Relaxed structures: Ti4Mo3

Films of Ti4Mo3 were cut with (0001) or (10-11) faces. Each has the bulk's composition, and bare surfaces. Indices refer to the conventional cell of the ordered crystal (R-3m). On the cubic axes of the simpler crystal in which Ti and Mo aren't told apart, (0001) is of the type {111} and (10-11) is of the type {433}. The in-plane lattice was held at the bulk's, and all atoms relaxed.

Ti4Mo3 (R-3m), relaxed in PBEsol:
{"group": "R-3m", "cell": {"a": 4.428, "c": 19.274}, "sites": [["Mo", "3a", 0, 0, 0], ["Mo", "6c", 0, 0, 0.144], ["Ti", "6c", 0, 0, 0.2885], ["Ti", "6c", 0, 0, 0.4304]]}

The (0001) surface of Ti4Mo3 (R-3m), 12.8 Å film, relaxed in r2SCAN:
14
Lattice="4.4445 0 0 -2.2223 3.8491 0 0 0 24.9739" pbc="T T F"
Mo 2.222 1.283 6.838
Ti 0 2.566 7.313
Ti 0 0 8.218
Mo 2.222 1.283 9.296
Ti 0 2.566 10.13
Ti 0 0 11.107
Mo 2.222 1.283 12.067
Mo 0 2.566 12.907
Ti 0 0 13.867
Ti 2.222 1.283 14.844
Mo 0 2.566 15.678
Ti 0 0 16.756
Ti 2.222 1.283 17.661
Mo 0 2.566 18.136

The (0001) surface of Ti4Mo3 (R-3m), 12.8 Å film, relaxed in PBEsol:
14
Lattice="4.4273 0 0 -2.2137 3.8342 0 0 0 24.9739" pbc="T T F"
Mo 2.214 1.278 6.922
Ti 0 2.556 7.397
Ti 0 0 8.285
Mo 2.214 1.278 9.354
Ti 0 2.556 10.179
Ti 0 0 11.132
Mo 2.214 1.278 12.075
Mo 0 2.556 12.899
Ti 0 0 13.842
Ti 2.214 1.278 14.795
Mo 0 2.556 15.62
Ti 0 0 16.689
Ti 2.214 1.278 17.577
Mo 0 2.556 18.052

The (10-11) surface of Ti4Mo3 (R-3m), 11.3 Å film, relaxed in r2SCAN:
21
Lattice="7.0564 0.0394 0 -1.4232 4.2105 0 0 0 23.7591" pbc="T T F"
Ti 2.59 0.876 6.583
Ti 5.32 4.144 7.109
Mo 2.683 3.253 7.765
Mo 0.098 2.379 8.074
Mo 4.514 1.526 8.586
Ti 1.758 0.594 9.113
Ti 4.876 3.994 9.728
Ti 2.309 3.126 10.24
Ti -0.287 2.249 10.821
Mo 4.118 1.392 11.372
Mo 1.45 0.49 11.88
Mo 4.415 3.838 12.387
Ti 1.763 2.942 12.938
Ti 6.223 2.104 13.519
Ti 3.657 1.236 14.031
Ti 1.142 0.386 14.646
Mo 4.019 3.704 15.173
Mo 1.379 2.812 15.685
Mo 5.85 1.977 15.994
Ti 3.213 1.086 16.65
Ti 0.309 0.105 17.176

The (10-11) surface of Ti4Mo3 (R-3m), 11.3 Å film, relaxed in PBEsol:
21
Lattice="6.915 0.0007 0 -1.4177 4.1942 0 0 0 23.7591" pbc="T T F"
Ti 2.534 0.856 6.612
Ti 5.162 4.081 7.134
Mo 2.588 3.212 7.777
Mo 0.063 2.358 8.1
Mo 4.417 1.493 8.622
Ti 1.728 0.584 9.127
Ti 4.749 3.942 9.743
Ti 2.23 3.09 10.248
Ti -0.33 2.225 10.82
Mo 4.007 1.354 11.367
Mo 1.418 0.479 11.88
Mo 4.327 3.799 12.392
Ti 1.749 2.928 12.939
Ti 6.104 2.063 13.511
Ti 3.585 1.212 14.017
Ti 1.109 0.375 14.632
Mo 3.917 3.661 15.137
Mo 1.356 2.795 15.659
Mo 5.745 1.942 15.982
Ti 3.172 1.072 16.625
Ti 0.303 0.102 17.147
